Relaxed structures: MgSiAs2

In MgSiAs2, one As atom in 32 was replaced by Sn or Sb. All runs used one cell of 64 atoms, in which the atoms and the lattice relaxed.

Sn substituting for As in MgSiAs2 (I-42d), 1 in 32, spin-polarized, relaxed in HSE06:
{"group": "C2", "cell": {"a": 24.42, "b": 11.895, "c": 11.858, "beta": 118.53}, "sites": [["As", "2a", 0, 0.4205, 0], ["As", "2a", 0, 0.9177, 0], ["As", "2b", 0, 0.4181, 0.5], ["As", "4c", 0.0011, 0.7015, 0.755], ["As", "4c", 0.0025, 0.2093, 0.756], ["As", "4c", 0.123, 0.9369, 0.3578], ["As", "4c", 0.1241, 0.187, 0.1442], ["As", "4c", 0.1245, 0.4373, 0.3567], ["As", "4c", 0.1261, 0.4375, 0.8578], ["As", "4c", 0.1261, 0.6878, 0.1468], ["As", "4c", 0.127, 0.6841, 0.6478], ["As", "4c", 0.1284, 0.9343, 0.8653], ["As", "4c", 0.1285, 0.1908, 0.6506], ["As", "4c", 0.2486, 0.9554, 0.2517], ["As", "4c", 0.2494, 0.1665, 0.0006], ["As", "4c", 0.2496, 0.4555, 0.2498], ["As", "4c", 0.2497, 0.1679, 0.4993], ["Mg", "4c", 0.0622, 0.5641, 0.4382], ["Mg", "4c", 0.0635, 0.0607, 0.9389], ["Mg", "4c", 0.0645, 0.5622, 0.9423], ["Mg", "4c", 0.0661, 0.0823, 0.4363], ["Mg", "4c", 0.1873, 0.3114, 0.063], ["Mg", "4c", 0.1874, 0.8121, 0.5638], ["Mg", "4c", 0.1888, 0.3143, 0.5624], ["Mg", "4c", 0.1905, 0.8099, 0.0682], ["Si", "4c", 0.0617, 0.8117, 0.1872], ["Si", "4c", 0.0619, 0.3147, 0.1862], ["Si", "4c", 0.0636, 0.3145, 0.6889], ["Si", "4c", 0.067, 0.8067, 0.7], ["Si", "4c", 0.186, 0.0624, 0.3131], ["Si", "4c", 0.1876, 0.5621, 0.3138], ["Si", "4c", 0.188, 0.0602, 0.8148], ["Si", "4c", 0.1894, 0.5598, 0.8133], ["Sn", "2b", 0, 0.9217, 0.5]]}

Sn substituting for As in MgSiAs2 (I-42d), 1 in 32, spin-polarized, relaxed in PBEsol:
{"group": "C2", "cell": {"a": 24.239, "b": 11.918, "c": 11.883, "beta": 118.79}, "sites": [["As", "2a", 0, 0.4213, 0], ["As", "2a", 0, 0.9178, 0], ["As", "2b", 0, 0.4179, 0.5], ["As", "4c", 0.0012, 0.7007, 0.7556], ["As", "4c", 0.0028, 0.2088, 0.7566], ["As", "4c", 0.1228, 0.9366, 0.3582], ["As", "4c", 0.1238, 0.1869, 0.1439], ["As", "4c", 0.1242, 0.4374, 0.3569], ["As", "4c", 0.1262, 0.4375, 0.858], ["As", "4c", 0.1265, 0.6845, 0.6472], ["As", "4c", 0.1266, 0.6882, 0.1473], ["As", "4c", 0.1288, 0.9336, 0.8662], ["As", "4c", 0.1292, 0.191, 0.6515], ["As", "4c", 0.2486, 0.9555, 0.2521], ["As", "4c", 0.2493, 0.1663, 0.001], ["As", "4c", 0.2494, 0.455, 0.2496], ["As", "4c", 0.2498, 0.1681, 0.4992], ["Mg", "4c", 0.0619, 0.5643, 0.4382], ["Mg", "4c", 0.0637, 0.0602, 0.939], ["Mg", "4c", 0.0651, 0.5625, 0.9434], ["Mg", "4c", 0.0665, 0.0829, 0.4369], ["Mg", "4c", 0.1871, 0.3112, 0.0628], ["Mg", "4c", 0.1872, 0.812, 0.564], ["Mg", "4c", 0.1891, 0.3145, 0.5621], ["Mg", "4c", 0.1914, 0.8097, 0.0691], ["Si", "4c", 0.0616, 0.8115, 0.1871], ["Si", "4c", 0.0616, 0.3149, 0.186], ["Si", "4c", 0.0638, 0.3144, 0.689], ["Si", "4c", 0.0664, 0.8074, 0.6995], ["Si", "4c", 0.1857, 0.0625, 0.3131], ["Si", "4c", 0.1876, 0.562, 0.3141], ["Si", "4c", 0.1882, 0.0596, 0.8153], ["Si", "4c", 0.1893, 0.56, 0.8127], ["Sn", "2b", 0, 0.9236, 0.5]]}

Sn substituting for As in MgSiAs2 (I-42d), 1 in 32, spin-polarized, relaxed in r2SCAN:
{"group": "C2", "cell": {"a": 24.422, "b": 11.886, "c": 11.849, "beta": 118.51}, "sites": [["As", "2a", 0, 0.4208, 0], ["As", "2a", 0, 0.9181, 0], ["As", "2b", 0, 0.4185, 0.5], ["As", "4c", 0.001, 0.7012, 0.7549], ["As", "4c", 0.0023, 0.2089, 0.7558], ["As", "4c", 0.1231, 0.9368, 0.358], ["As", "4c", 0.1242, 0.187, 0.1439], ["As", "4c", 0.1245, 0.4374, 0.3569], ["As", "4c", 0.1261, 0.6877, 0.1463], ["As", "4c", 0.1261, 0.4375, 0.8582], ["As", "4c", 0.127, 0.6841, 0.6475], ["As", "4c", 0.1284, 0.9345, 0.8656], ["As", "4c", 0.1284, 0.1907, 0.65], ["As", "4c", 0.2487, 0.9551, 0.2518], ["As", "4c", 0.2495, 0.1669, 0.0006], ["As", "4c", 0.2496, 0.4552, 0.2498], ["As", "4c", 0.2497, 0.1683, 0.4994], ["Mg", "4c", 0.0622, 0.564, 0.4382], ["Mg", "4c", 0.0634, 0.0608, 0.9388], ["Mg", "4c", 0.0644, 0.5622, 0.9421], ["Mg", "4c", 0.0661, 0.0818, 0.4362], ["Mg", "4c", 0.1874, 0.8121, 0.5638], ["Mg", "4c", 0.1874, 0.3114, 0.0631], ["Mg", "4c", 0.1888, 0.3143, 0.5623], ["Mg", "4c", 0.1903, 0.81, 0.068], ["Si", "4c", 0.0617, 0.8116, 0.1871], ["Si", "4c", 0.0619, 0.3147, 0.1862], ["Si", "4c", 0.0636, 0.3144, 0.6889], ["Si", "4c", 0.0669, 0.8067, 0.6998], ["Si", "4c", 0.1861, 0.0625, 0.3131], ["Si", "4c", 0.1876, 0.5622, 0.3138], ["Si", "4c", 0.188, 0.0603, 0.8148], ["Si", "4c", 0.1894, 0.5598, 0.8133], ["Sn", "2b", 0, 0.9224, 0.5]]}

Sb substituting for As in MgSiAs2 (I-42d), 1 in 32, relaxed in HSE06:
{"group": "C2", "cell": {"a": 24.487, "b": 11.861, "c": 11.878, "beta": 118.87}, "sites": [["As", "2a", 0, 0.7933, 0], ["As", "2b", 0, 0.2935, 0.5], ["As", "2b", 0, 0.7943, 0.5], ["As", "4c", 0.0001, 0.0788, 0.2531], ["As", "4c", 0.0004, 0.5823, 0.2519], ["As", "4c", 0.1247, 0.5625, 0.6434], ["As", "4c", 0.1247, 0.8126, 0.8563], ["As", "4c", 0.1249, 0.8119, 0.3572], ["As", "4c", 0.1257, 0.0609, 0.1466], ["As", "4c", 0.1257, 0.062, 0.6448], ["As", "4c", 0.1262, 0.3113, 0.8555], ["As", "4c", 0.1273, 0.5649, 0.1481], ["As", "4c", 0.1275, 0.3116, 0.363], ["As", "4c", 0.2496, 0.8311, 0.2492], ["As", "4c", 0.2499, 0.5433, 0.999], ["As", "4c", 0.2499, 0.8308, 0.7503], ["As", "4c", 0.25, 0.0425, 0.4994], ["Mg", "4c", 0.0623, 0.9382, 0.938], ["Mg", "4c", 0.0627, 0.4369, 0.4377], ["Mg", "4c", 0.0631, 0.9369, 0.4399], ["Mg", "4c", 0.0688, 0.4476, 0.9362], ["Mg", "4c", 0.187, 0.1871, 0.0631], ["Mg", "4c", 0.1876, 0.6869, 0.5628], ["Mg", "4c", 0.1884, 0.6885, 0.0622], ["Mg", "4c", 0.1896, 0.1859, 0.5667], ["Sb", "2a", 0, 0.3015, 0], ["Si", "4c", 0.0623, 0.6885, 0.6868], ["Si", "4c", 0.0626, 0.187, 0.6867], ["Si", "4c", 0.0627, 0.6878, 0.1879], ["Si", "4c", 0.0656, 0.184, 0.198], ["Si", "4c", 0.1877, 0.9356, 0.3133], ["Si", "4c", 0.1877, 0.9372, 0.8135], ["Si", "4c", 0.1878, 0.4375, 0.8113], ["Si", "4c", 0.1881, 0.4366, 0.3139]]}

Sb substituting for As in MgSiAs2 (I-42d), 1 in 32, relaxed in PBEsol:
{"group": "C2", "cell": {"a": 24.325, "b": 11.883, "c": 11.901, "beta": 119.14}, "sites": [["As", "2a", 0, 0.7933, 0], ["As", "2b", 0, 0.2938, 0.5], ["As", "2b", 0, 0.7946, 0.5], ["As", "4c", 0, 0.0786, 0.2531], ["As", "4c", 0.0005, 0.5817, 0.2519], ["As", "4c", 0.1245, 0.5625, 0.6431], ["As", "4c", 0.1246, 0.8125, 0.8565], ["As", "4c", 0.1248, 0.8119, 0.3574], ["As", "4c", 0.1254, 0.061, 0.1461], ["As", "4c", 0.1259, 0.062, 0.6448], ["As", "4c", 0.1264, 0.3109, 0.8557], ["As", "4c", 0.1278, 0.3113, 0.3637], ["As", "4c", 0.1279, 0.5653, 0.1487], ["As", "4c", 0.2494, 0.8311, 0.249], ["As", "4c", 0.2499, 0.8304, 0.7503], ["As", "4c", 0.2499, 0.5434, 0.9989], ["As", "4c", 0.2499, 0.0426, 0.499], ["Mg", "4c", 0.0621, 0.9382, 0.9379], ["Mg", "4c", 0.0628, 0.4367, 0.4376], ["Mg", "4c", 0.0632, 0.9371, 0.44], ["Mg", "4c", 0.0698, 0.4482, 0.9369], ["Mg", "4c", 0.1869, 0.1869, 0.0632], ["Mg", "4c", 0.1876, 0.6868, 0.5629], ["Mg", "4c", 0.1886, 0.6887, 0.0621], ["Mg", "4c", 0.19, 0.1857, 0.5674], ["Sb", "2a", 0, 0.303, 0], ["Si", "4c", 0.0621, 0.6884, 0.6867], ["Si", "4c", 0.0626, 0.187, 0.6866], ["Si", "4c", 0.0627, 0.6876, 0.1879], ["Si", "4c", 0.0654, 0.1844, 0.1979], ["Si", "4c", 0.1874, 0.9356, 0.313], ["Si", "4c", 0.1877, 0.9371, 0.8136], ["Si", "4c", 0.1877, 0.4375, 0.8111], ["Si", "4c", 0.1882, 0.4364, 0.3142]]}

Sb substituting for As in MgSiAs2 (I-42d), 1 in 32, relaxed in r2SCAN:
{"group": "C2", "cell": {"a": 24.488, "b": 11.854, "c": 11.87, "beta": 118.85}, "sites": [["As", "2a", 0, 0.7936, 0], ["As", "2b", 0, 0.2938, 0.5], ["As", "2b", 0, 0.7947, 0.5], ["As", "4c", 0.0001, 0.0785, 0.2531], ["As", "4c", 0.0004, 0.582, 0.252], ["As", "4c", 0.1247, 0.5625, 0.6431], ["As", "4c", 0.1247, 0.8125, 0.8567], ["As", "4c", 0.1249, 0.8119, 0.3575], ["As", "4c", 0.1257, 0.0608, 0.1463], ["As", "4c", 0.1257, 0.0619, 0.6445], ["As", "4c", 0.1262, 0.3113, 0.8558], ["As", "4c", 0.1273, 0.5649, 0.1477], ["As", "4c", 0.1275, 0.3116, 0.3633], ["As", "4c", 0.2496, 0.8308, 0.2493], ["As", "4c", 0.2499, 0.5437, 0.999], ["As", "4c", 0.25, 0.0429, 0.4994], ["As", "4c", 0.25, 0.8305, 0.7503], ["Mg", "4c", 0.0623, 0.9381, 0.9379], ["Mg", "4c", 0.0627, 0.4369, 0.4377], ["Mg", "4c", 0.0631, 0.9368, 0.4398], ["Mg", "4c", 0.0688, 0.4477, 0.9361], ["Mg", "4c", 0.187, 0.1871, 0.0631], ["Mg", "4c", 0.1876, 0.6869, 0.5629], ["Mg", "4c", 0.1884, 0.6886, 0.0623], ["Mg", "4c", 0.1895, 0.1859, 0.5666], ["Sb", "2a", 0, 0.302, 0], ["Si", "4c", 0.0623, 0.6885, 0.6867], ["Si", "4c", 0.0626, 0.187, 0.6866], ["Si", "4c", 0.0627, 0.6878, 0.1879], ["Si", "4c", 0.0657, 0.1839, 0.1981], ["Si", "4c", 0.1877, 0.9372, 0.8135], ["Si", "4c", 0.1877, 0.9356, 0.3133], ["Si", "4c", 0.1878, 0.4374, 0.8113], ["Si", "4c", 0.1881, 0.4367, 0.3139]]}
